Relaxed structures: La

Biaxial strain was applied to pure La in the (001) plane. Positive strain is tensile. The atoms and the rest of the lattice relaxed, so that the only stress is the imposed one.

La (Fm-3m), relaxed in PBEsol (our DFT code):
{"group": "Fm-3m", "cell": {"a": 5.107}, "sites": [["La", "4a", 0, 0, 0]]}

La (Fm-3m), -2% biaxial strain in the (001) plane, relaxed in PBEsol (our DFT code):
{"group": "I4/mmm", "cell": {"a": 3.539, "c": 5.175}, "sites": [["La", "2a", 0, 0, 0]]}

La (Fm-3m), -2% biaxial strain in the (001) plane, relaxed in PBE (VASP):
{"group": "I4/mmm", "cell": {"a": 3.659, "c": 5.38}, "sites": [["La", "2a", 0, 0, 0]]}

La (Fm-3m), -2% biaxial strain in the (001) plane, relaxed in r2SCAN (our DFT code):
{"group": "I4/mmm", "cell": {"a": 3.657, "c": 5.396}, "sites": [["La", "2a", 0, 0, 0]]}

La (Fm-3m), -1% biaxial strain in the (001) plane, relaxed in PBEsol (our DFT code):
{"group": "I4/mmm", "cell": {"a": 3.575, "c": 5.139}, "sites": [["La", "2a", 0, 0, 0]]}

La (Fm-3m), -1% biaxial strain in the (001) plane, relaxed in PBE (VASP):
{"group": "I4/mmm", "cell": {"a": 3.696, "c": 5.329}, "sites": [["La", "2a", 0, 0, 0]]}

La (Fm-3m), -1% biaxial strain in the (001) plane, relaxed in r2SCAN (our DFT code):
{"group": "I4/mmm", "cell": {"a": 3.694, "c": 5.333}, "sites": [["La", "2a", 0, 0, 0]]}

La (Fm-3m), +1% biaxial strain in the (001) plane, relaxed in PBEsol (our DFT code):
{"group": "I4/mmm", "cell": {"a": 3.648, "c": 5.077}, "sites": [["La", "2a", 0, 0, 0]]}

La (Fm-3m), +1% biaxial strain in the (001) plane, relaxed in PBE (VASP):
{"group": "I4/mmm", "cell": {"a": 3.771, "c": 5.232}, "sites": [["La", "2a", 0, 0, 0]]}

La (Fm-3m), +1% biaxial strain in the (001) plane, relaxed in r2SCAN (our DFT code):
{"group": "I4/mmm", "cell": {"a": 3.769, "c": 5.226}, "sites": [["La", "2a", 0, 0, 0]]}

La (Fm-3m), +2% biaxial strain in the (001) plane, relaxed in PBEsol (our DFT code):
{"group": "I4/mmm", "cell": {"a": 3.684, "c": 5.045}, "sites": [["La", "2a", 0, 0, 0]]}

La (Fm-3m), +2% biaxial strain in the (001) plane, relaxed in PBE (VASP):
{"group": "I4/mmm", "cell": {"a": 3.808, "c": 5.185}, "sites": [["La", "2a", 0, 0, 0]]}

La (Fm-3m), +2% biaxial strain in the (001) plane, relaxed in r2SCAN (our DFT code):
{"group": "I4/mmm", "cell": {"a": 3.806, "c": 5.176}, "sites": [["La", "2a", 0, 0, 0]]}

La (Fm-3m), +2% biaxial strain in the (001) plane, other dimensions held, relaxed in PBEsol (our DFT code):
{"group": "I4/mmm", "cell": {"a": 3.684, "c": 5.107}, "sites": [["La", "2a", 0, 0, 0]]}

La (Fm-3m), +2% biaxial strain in the (001) plane, other dimensions held, relaxed in PBE (VASP):
{"group": "I4/mmm", "cell": {"a": 3.808, "c": 5.28}, "sites": [["La", "2a", 0, 0, 0]]}

La (Fm-3m), +2% biaxial strain in the (001) plane, other dimensions held, relaxed in r2SCAN (our DFT code):
{"group": "I4/mmm", "cell": {"a": 3.806, "c": 5.277}, "sites": [["La", "2a", 0, 0, 0]]}
